Relaxed structures: Hf2Ta2C3N

One point defect at a time was put into Hf2Ta2C3N: N-on-C antisite (next to 2 Hf and 4 Ta); Hf vacancy (next to 4 C and 2 N); Ta-on-Hf antisite (next to 4 C and 2 N). The perfect cell has 32 atoms. Its lattice was held, and the atoms relaxed.

A neutral N-on-C antisite (next to 2 Hf and 4 Ta) in Hf2Ta2C3N (Pmmm), 32-atom cell, relaxed in r2SCAN:
{"group": "Fmmm", "cell": {"a": 8.964, "b": 12.878, "c": 12.883}, "sites": [["C", "4a", 0, 0, 0], ["C", "8h", 0, 0.2487, 0], ["C", "32p", 0.2489, 0.1247, 0.3733], ["Hf", "8d", 0.25, 0, 0.25], ["Hf", "8e", 0.25, 0.25, 0], ["Hf", "8f", 0.25, 0.25, 0.25], ["Hf", "8g", 0.2486, 0, 0.5], ["N", "4b", 0, 0, 0.5], ["N", "8c", 0, 0.25, 0.25], ["N", "8i", 0, 0, 0.2508], ["Ta", "16m", 0, 0.126, 0.1155], ["Ta", "16m", 0, 0.1296, 0.383]]}

A neutral N-on-C antisite (next to 2 Hf and 4 Ta) in Hf2Ta2C3N (Pmmm), 32-atom cell, relaxed in PBEsol:
{"group": "Fmmm", "cell": {"a": 8.929, "b": 12.784, "c": 12.791}, "sites": [["C", "4a", 0, 0, 0], ["C", "8h", 0, 0.2489, 0], ["C", "32p", 0.2491, 0.1247, 0.3736], ["Hf", "8d", 0.25, 0, 0.25], ["Hf", "8e", 0.25, 0.25, 0], ["Hf", "8f", 0.25, 0.25, 0.25], ["Hf", "8g", 0.2485, 0, 0.5], ["N", "4b", 0, 0, 0.5], ["N", "8c", 0, 0.25, 0.25], ["N", "8i", 0, 0, 0.2507], ["Ta", "16m", 0, 0.1257, 0.1168], ["Ta", "16m", 0, 0.1287, 0.3819]]}

A neutral Hf vacancy (next to 4 C and 2 N) in Hf2Ta2C3N (Pmmm), 32-atom cell, relaxed in r2SCAN:
{"group": "Fmmm", "cell": {"a": 8.964, "b": 12.878, "c": 12.883}, "sites": [["C", "8d", 0.25, 0, 0.25], ["C", "8f", 0.25, 0.25, 0.25], ["C", "16m", 0, 0.1248, 0.3772], ["C", "16m", 0, 0.1274, 0.1266], ["Hf", "4b", 0, 0, 0.5], ["Hf", "8c", 0, 0.25, 0.25], ["Hf", "8h", 0, 0.2454, 0], ["Hf", "8i", 0, 0, 0.2482], ["N", "8e", 0.25, 0.25, 0], ["N", "8g", 0.2448, 0, 0.5], ["Ta", "32p", 0.2452, 0.1195, 0.1293]]}

A neutral Hf vacancy (next to 4 C and 2 N) in Hf2Ta2C3N (Pmmm), 32-atom cell, relaxed in PBEsol:
{"group": "Fmmm", "cell": {"a": 8.929, "b": 12.784, "c": 12.791}, "sites": [["C", "8d", 0.25, 0, 0.25], ["C", "8f", 0.25, 0.25, 0.25], ["C", "16m", 0, 0.1248, 0.3771], ["C", "16m", 0, 0.1268, 0.1261], ["Hf", "4b", 0, 0, 0.5], ["Hf", "8c", 0, 0.25, 0.25], ["Hf", "8h", 0, 0.2457, 0], ["Hf", "8i", 0, 0, 0.2482], ["N", "8e", 0.25, 0.25, 0], ["N", "8g", 0.2461, 0, 0.5], ["Ta", "32p", 0.2458, 0.1203, 0.1286]]}

A neutral Ta-on-Hf antisite (next to 4 C and 2 N) in Hf2Ta2C3N (Pmmm), 32-atom cell, relaxed in r2SCAN:
{"group": "Fmmm", "cell": {"a": 8.964, "b": 12.878, "c": 12.883}, "sites": [["C", "8d", 0.25, 0, 0.25], ["C", "8f", 0.25, 0.25, 0.25], ["C", "16m", 0, 0.1231, 0.1213], ["C", "16m", 0, 0.1251, 0.3769], ["Hf", "4b", 0, 0, 0.5], ["Hf", "8c", 0, 0.25, 0.25], ["Hf", "8h", 0, 0.249, 0], ["Hf", "8i", 0, 0, 0.2491], ["N", "8e", 0.25, 0.25, 0], ["N", "8g", 0.2463, 0, 0], ["Ta", "4a", 0, 0, 0], ["Ta", "32p", 0.2495, 0.1247, 0.3658]]}

A neutral Ta-on-Hf antisite (next to 4 C and 2 N) in Hf2Ta2C3N (Pmmm), 32-atom cell, relaxed in PBEsol:
{"group": "Fmmm", "cell": {"a": 8.929, "b": 12.784, "c": 12.791}, "sites": [["C", "8d", 0.25, 0, 0.25], ["C", "8f", 0.25, 0.25, 0.25], ["C", "16m", 0, 0.1232, 0.1217], ["C", "16m", 0, 0.1251, 0.3766], ["Hf", "4b", 0, 0, 0.5], ["Hf", "8c", 0, 0.25, 0.25], ["Hf", "8h", 0, 0.2492, 0], ["Hf", "8i", 0, 0, 0.2492], ["N", "8e", 0.25, 0.25, 0], ["N", "8g", 0.2468, 0, 0], ["Ta", "4a", 0, 0, 0], ["Ta", "32p", 0.2498, 0.1247, 0.3674]]}
